Monoclinic SrGa2O4 from first principles

SrGa2O4 was modelled from BaIn2O4 (P21/m) by replacing Ba by Sr, then replacing In by Ga.

How was it computed?
Structure relaxed by PBEsol in our DFT code. Also run on that structure: the hybrid HSE06 (VASP). Relaxed separately: the machine-learned potential SevenNet-0.

Computing times, on virtual CPUs of a shared Intel Xeon server
Method | k-points | One run
PBEsol (our DFT code) | 4×6×4 | 73 s on 1 CPU
r2SCAN (our DFT code) | 4×6×4 | 77 s on 1 CPU
TASK (VASP) | 4×6×4 | not given
r2SCAN0 (VASP) | 3×4×2 | not given
HSE06 (VASP) | 3×4×2 | not given
HSE06+BSE (VASP) | 4×5×3 | not given
SevenNet-0 | n/a | under 1 s on 1 CPU
One run is the wall time to compute the 14-atom cell from scratch, at fixed geometry with those k-points, plus any analysis of its bands, orbitals and charges, which differs between methods. The time of a method with +BSE in its name includes its semilocal bands and screening, but not the run whose gap it borrows.

What does the calculation predict?
Property | Method and value
Band gap (eV) | PBEsol gives 3.26, HSE06 gives 5.04
Formation energy (eV/atom) | PBEsol gives −2.257, SevenNet-0 gives −2.193
Volume per atom (Å³) | PBEsol gives 12.08, SevenNet-0 gives 12.59
Mean static permittivity | PBEsol gives 13.3
Bulk modulus (GPa) | PBEsol gives 135, SevenNet-0 gives 123
Harmonic-mean electron mass (m_e) | PBEsol gives 0.318

In PBEsol the gap is direct; the valence edge is mainly O p; the conduction edge is mainly Sr s, O s and Ga s. Excitons were added by the Bethe-Salpeter equation (HSE06+BSE, in VASP), on r2SCAN bands moved rigidly to the gap of HSE06. The equation's k-mesh and limited bands can put its refractive index 5% off, or 10% near the absorption edge. HSE06's gap is often 1 to 3 eV too narrow in a wide-gap crystal, and about 1 eV in a thin film, which puts the excitons too low by as much, and an index up to 15% too high. In HSE06+BSE, the mean refractive index at 589 nm is 1.98.

What is known of its stability?
At 0 K, PBEsol finds no imaginary vibration at the zone centre.

Where are the atoms?
The crystal is monoclinic (P21/m). Its primitive cell in extended XYZ format, in Å:
14
Lattice="5.8018 0 -0.024 0 4.0206 0 -1.4229 0 7.2565" pbc="T T T"
O -0.752 3.015 5.06
O 5.131 1.005 2.172
O 0.736 3.015 0.517
O 3.643 1.005 6.716
O 2.252 3.015 5.016
O 2.127 1.005 2.216
O 3.611 3.015 0.501
O 0.768 1.005 6.732
Ga 0.771 3.015 6.305
Ga 3.608 1.005 0.927
Ga 3.631 3.015 6.441
Ga 0.748 1.005 0.791
Sr 0.731 3.015 3.059
Sr 3.648 1.005 4.174